Relaxed structures: In3Al2N2P3

In In3Al2N2P3, every P atom was replaced by As or Sb. Each began in the structure of In3Al2N2P3, and the atoms and the lattice relaxed within its symmetry.

In3Al2N2As3 (R3m), held on the lattice of In3Al2N2P3, relaxed in PBEsol:
{"group": "R3m", "cell": {"a": 3.777, "c": 46.43}, "sites": [["Al", "3a", 0, 0, 0.4043], ["Al", "3a", 0, 0, 0.5866], ["As", "3a", 0, 0, 0.3531], ["As", "3a", 0, 0, 0.7562], ["As", "3a", 0, 0, 0.9396], ["In", "3a", 0, 0, 0.2019], ["In", "3a", 0, 0, 0.8115], ["In", "3a", 0, 0, 0.9937], ["N", "3a", 0, 0, 0.1563], ["N", "3a", 0, 0, 0.5469]]}
